Relaxed structures: Fe5Co4

Films of Fe5Co4 were cut with (100) or (110) faces. Each has the bulk's composition, and bare surfaces. The in-plane lattice was held at the bulk's, and all atoms relaxed.

Fe5Co4 (I4/mmm), spin-polarized, relaxed in r2SCAN:
{"group": "I4/mmm", "cell": {"a": 8.529, "c": 2.823}, "sites": [["Co", "8h", 0.1668, 0.1668, 0.5], ["Fe", "2a", 0, 0, 0], ["Fe", "8i", 0, 0.3301, 0]]}

The (100) surface of Fe5Co4 (I4/mmm), 8.4 Å film, spin-polarized, relaxed in r2SCAN:
18
Lattice="8.5293 0 0 0 2.8241 0 0 0 20.0213" pbc="T T F"
Fe 0 0 6.478
Co 2.907 0 6.548
Co 5.622 0 6.548
Fe 1.478 1.412 7.826
Fe 7.051 1.412 7.826
Fe 4.265 1.412 7.867
Fe 0 0 9.314
Co 2.841 0 9.347
Co 5.688 0 9.347
Co 1.424 1.412 10.674
Fe 4.265 1.412 10.708
Co 7.106 1.412 10.674
Fe 0 0 12.155
Fe 2.786 0 12.195
Fe 5.743 0 12.195
Co 1.358 1.412 13.474
Fe 4.265 1.412 13.543
Co 7.172 1.412 13.474

The (100) surface of Fe5Co4 (I4/mmm), 8.4 Å film, spin-polarized, relaxed in PBEsol:
18
Lattice="8.4091 0 0 0 2.7929 0 0 0 20.0213" pbc="T T F"
Fe 0 0 6.538
Co 2.807 0 6.604
Co 5.602 0 6.604
Fe 1.406 1.396 7.883
Fe 4.205 1.396 7.852
Fe 7.004 1.396 7.883
Fe 0 0 9.338
Co 2.804 0 9.321
Co 5.606 0 9.321
Co 1.401 1.396 10.7
Fe 4.205 1.396 10.683
Co 7.008 1.396 10.7
Fe 2.799 0 12.138
Fe 5.61 0 12.138
Fe 0 0 12.169
Co 1.397 1.396 13.417
Co 7.012 1.396 13.417
Fe 4.205 1.396 13.483

The (110) surface of Fe5Co4 (I4/mmm), 11.9 Å film, spin-polarized, relaxed in r2SCAN:
18
Lattice="6.1942 0.0043 0 -0.6457 2.7493 0 0 0 22.9005" pbc="T T F"
Fe 3.951 0.928 6.447
Fe 1.597 1.826 6.447
Co 0 0 6.516
Co 1.962 0.461 8.428
Fe -0.323 1.375 8.438
Co 3.586 2.293 8.428
Fe 3.932 0.923 10.428
Fe 1.617 1.83 10.428
Co 0 0 10.453
Co -0.323 1.375 12.448
Fe 1.94 0.456 12.473
Fe 3.609 2.298 12.473
Fe 0 0 14.462
Co 3.909 0.918 14.472
Co 1.639 1.835 14.472
Co -0.323 1.375 16.384
Fe 1.92 0.451 16.453
Fe 3.629 2.303 16.453
